Relaxed structures: TaNb2Mo5

In TaNb2Mo5, one Nb atom in 8 was replaced by Zr or Hf. All runs used one cell of 32 atoms, in which the atoms and the lattice relaxed.

TaNb2Mo5 (I4/mmm), relaxed in HSE06:
{"group": "I4/mmm", "cell": {"a": 4.508, "c": 12.751}, "sites": [["Mo", "2b", 0, 0, 0.5], ["Mo", "8g", 0, 0.5, 0.1237], ["Nb", "4e", 0, 0, 0.2489], ["Ta", "2a", 0, 0, 0]]}

Zr substituting for Nb in TaNb2Mo5 (I4/mmm), 1 in 8, relaxed in r2SCAN:
{"group": "I4mm", "cell": {"a": 6.414, "c": 25.668}, "sites": [["Mo", "2a", 0, 0, 0.5006], ["Mo", "2a", 0, 0, 0], ["Mo", "4b", 0, 0.5, 0.2496], ["Mo", "8c", 0.2478, 0.2478, 0.9391], ["Mo", "8c", 0.2478, 0.2478, 0.8109], ["Mo", "8c", 0.2498, 0.2498, 0.5622], ["Mo", "8c", 0.2498, 0.2498, 0.1879], ["Nb", "2a", 0, 0, 0.1253], ["Nb", "2a", 0, 0, 0.6255], ["Nb", "2a", 0, 0, 0.8744], ["Nb", "4b", 0, 0.5, 0.1246], ["Nb", "4b", 0, 0.5, 0.3755], ["Ta", "2a", 0, 0, 0.2495], ["Ta", "2a", 0, 0, 0.7497], ["Ta", "4b", 0, 0.5, 0.0004], ["Zr", "2a", 0, 0, 0.3747]]}

Zr substituting for Nb in TaNb2Mo5 (I4/mmm), 1 in 8, relaxed in PBEsol:
{"group": "I4mm", "cell": {"a": 6.366, "c": 25.497}, "sites": [["Mo", "2a", 0, 0, 0.5006], ["Mo", "2a", 0, 0, 0], ["Mo", "4b", 0, 0.5, 0.2497], ["Mo", "8c", 0.2479, 0.2479, 0.9389], ["Mo", "8c", 0.248, 0.248, 0.8111], ["Mo", "8c", 0.2499, 0.2499, 0.1878], ["Mo", "8c", 0.2499, 0.2499, 0.5622], ["Nb", "2a", 0, 0, 0.1251], ["Nb", "2a", 0, 0, 0.6254], ["Nb", "2a", 0, 0, 0.8746], ["Nb", "4b", 0, 0.5, 0.1247], ["Nb", "4b", 0, 0.5, 0.3753], ["Ta", "2a", 0, 0, 0.2495], ["Ta", "2a", 0, 0, 0.7497], ["Ta", "4b", 0, 0.5, 0.0004], ["Zr", "2a", 0, 0, 0.3749]]}

Zr substituting for Nb in TaNb2Mo5 (I4/mmm), 1 in 8, relaxed in HSE06:
{"group": "I4mm", "cell": {"a": 6.389, "c": 25.546}, "sites": [["Mo", "2a", 0, 0, 0.5006], ["Mo", "2a", 0, 0, 0.9999], ["Mo", "4b", 0, 0.5, 0.2496], ["Mo", "8c", 0.2477, 0.2477, 0.8109], ["Mo", "8c", 0.2477, 0.2477, 0.9391], ["Mo", "8c", 0.2498, 0.2498, 0.5622], ["Mo", "8c", 0.2498, 0.2498, 0.1878], ["Nb", "2a", 0, 0, 0.1254], ["Nb", "2a", 0, 0, 0.6257], ["Nb", "2a", 0, 0, 0.8743], ["Nb", "4b", 0, 0.5, 0.1244], ["Nb", "4b", 0, 0.5, 0.3757], ["Ta", "2a", 0, 0, 0.2495], ["Ta", "2a", 0, 0, 0.7498], ["Ta", "4b", 0, 0.5, 0.0004], ["Zr", "2a", 0, 0, 0.3745]]}

Hf substituting for Nb in TaNb2Mo5 (I4/mmm), 1 in 8, relaxed in r2SCAN:
{"group": "I4mm", "cell": {"a": 6.412, "c": 25.653}, "sites": [["Hf", "2a", 0, 0, 0.3746], ["Mo", "2a", 0, 0, 0.0001], ["Mo", "2a", 0, 0, 0.5001], ["Mo", "4b", 0, 0.5, 0.2497], ["Mo", "8c", 0.2479, 0.2479, 0.939], ["Mo", "8c", 0.2479, 0.2479, 0.811], ["Mo", "8c", 0.2498, 0.2498, 0.5621], ["Mo", "8c", 0.2498, 0.2498, 0.1879], ["Nb", "2a", 0, 0, 0.1254], ["Nb", "2a", 0, 0, 0.6254], ["Nb", "2a", 0, 0, 0.8745], ["Nb", "4b", 0, 0.5, 0.1246], ["Nb", "4b", 0, 0.5, 0.3755], ["Ta", "2a", 0, 0, 0.2499], ["Ta", "2a", 0, 0, 0.7497], ["Ta", "4b", 0, 0.5, 0.0004]]}

Hf substituting for Nb in TaNb2Mo5 (I4/mmm), 1 in 8, relaxed in PBEsol:
{"group": "I4mm", "cell": {"a": 6.365, "c": 25.482}, "sites": [["Hf", "2a", 0, 0, 0.3748], ["Mo", "2a", 0, 0, 0.0001], ["Mo", "2a", 0, 0, 0.5001], ["Mo", "4b", 0, 0.5, 0.2497], ["Mo", "8c", 0.248, 0.248, 0.9388], ["Mo", "8c", 0.2481, 0.2481, 0.8112], ["Mo", "8c", 0.2498, 0.2498, 0.5622], ["Mo", "8c", 0.2498, 0.2498, 0.1878], ["Nb", "2a", 0, 0, 0.1252], ["Nb", "2a", 0, 0, 0.6253], ["Nb", "2a", 0, 0, 0.8746], ["Nb", "4b", 0, 0.5, 0.1247], ["Nb", "4b", 0, 0.5, 0.3753], ["Ta", "2a", 0, 0, 0.2499], ["Ta", "2a", 0, 0, 0.7497], ["Ta", "4b", 0, 0.5, 0.0004]]}

Hf substituting for Nb in TaNb2Mo5 (I4/mmm), 1 in 8, relaxed in HSE06:
{"group": "I4mm", "cell": {"a": 6.387, "c": 25.539}, "sites": [["Hf", "2a", 0, 0, 0.3745], ["Mo", "2a", 0, 0, 0], ["Mo", "2a", 0, 0, 0.5002], ["Mo", "4b", 0, 0.5, 0.2496], ["Mo", "8c", 0.2476, 0.2476, 0.8109], ["Mo", "8c", 0.2476, 0.2476, 0.9391], ["Mo", "8c", 0.2497, 0.2497, 0.5622], ["Mo", "8c", 0.2498, 0.2498, 0.1879], ["Nb", "2a", 0, 0, 0.1255], ["Nb", "2a", 0, 0, 0.6255], ["Nb", "2a", 0, 0, 0.8743], ["Nb", "4b", 0, 0.5, 0.1244], ["Nb", "4b", 0, 0.5, 0.3757], ["Ta", "2a", 0, 0, 0.2499], ["Ta", "2a", 0, 0, 0.7496], ["Ta", "4b", 0, 0.5, 0.0005]]}
